Monoclinic Pr2FeGe5Si from first principles

The starting structure is that of Ce2AlGe6 (C2/m), with Ce replaced by Pr, Al replaced by Fe, and the Ge on one of its sites replaced by Si.

VASP relaxed the atoms and the lattice in PBE, with PBE PAW potentials (Si, Fe_pv, Ge_d, Pr_3), a 520 eV cutoff, Gaussian smearing of 0.1 eV and 5×5×3 k-points along the computed cell's own vectors. The spins are collinear and spin–orbit coupling is left out, so no moment has an orbital part. An atom's moment is the part within a sphere round it, so the atoms' moments needn't add up to the cell's. In a test, such moments on V to Ni lay typically 0.2 to 0.4 μB from measured ordered moments. In a test, a search of spin orders like the one below ended with antiparallel spins for three in four known antiferromagnets, and with parallel ones for seven in eight ferromagnets.

Computing times, on virtual CPUs of a shared server
Method | k-points | Work | Runs | Total CPU time
PBE (VASP) | 5×5×3 | 1 cell of 18 atoms, relaxed | 9 | 9.2 h
A total includes any relaxation, mostly from another method's geometry, and further runs for band edges, spin states, other properties or references, whose cells and meshes can differ.

The 4f electrons of Pr are frozen in the core, as in Pr³⁺, so no computed moment includes theirs. By Hund's rules the free ion has 3.2 μB, from spin and orbit together, and a crystal's field can lower that. The PBE formation energy is against the pure elements, each relaxed by the same method, and has no fitted corrections. In a test on known compounds, such values lay typically 0.05 eV per atom from measured enthalpies, and over 0.18 in one case of ten. It doesn't show whether the crystal is stable against other compounds.

Property | Method and value
Net spin moment of the 18-atom cell, without the 4f electrons of Pr | PBE gives 0.00 μB
Formation energy | PBE gives −0.462 eV/atom
Volume | PBE gives 20.44 Å³ per atom

In PBE the state given has antiparallel spins that cancel, and no gap or one of under 0.1 eV. Its spins started with sizes of 3 μB on Fe. The crystal was first relaxed from a start with parallel spins, and one other pattern of signs was then tried at that geometry. That lay 18 meV per atom of Fe below the first state, so it was relaxed in its turn and is the one given. The first had parallel spins, with a net moment of 2.93 μB for this cell. An order that wasn't tried may lie lower. The relaxation kept the symmetry of the atoms and their starting spins. Any distortions of under 0.02 Å were then averaged out.

The crystal is monoclinic (C2/m). Its 18-atom cell in POSCAR format:
Pr2FeGe5Si
1.0
4.0677 -4.1776 0.0015
4.0677 4.1776 0.0015
-2.0669 0 10.8246
Si Fe Ge Pr
2 2 10 4
Direct
0.8635 0.8635 0.4281
0.1365 0.1365 0.5719
0.1946 0.1946 0.7888
0.8054 0.8054 0.2112
0.6466 0.6466 0.5689
0.3534 0.3534 0.4311
0.9489 0.4915 0.8853
0.4915 0.9489 0.8853
0.0511 0.5085 0.1147
0.5085 0.0511 0.1147
0.9462 0.9462 0.8847
0.0538 0.0538 0.1153
0.4926 0.4926 0.8846
0.5074 0.5074 0.1154
0.1679 0.6641 0.6649
0.6641 0.1679 0.6649
0.8321 0.3359 0.3351
0.3359 0.8321 0.3351

Spin moments in μB, without the 4f electrons of Pr, in the same order of atoms:
PBE: 0.01 −0.01 1.28 −1.28 −0.01 0.01 −0.04 −0.04 0.04 0.04 −0.03 0.03 −0.03 0.03 −0.02 −0.02 0.02 0.02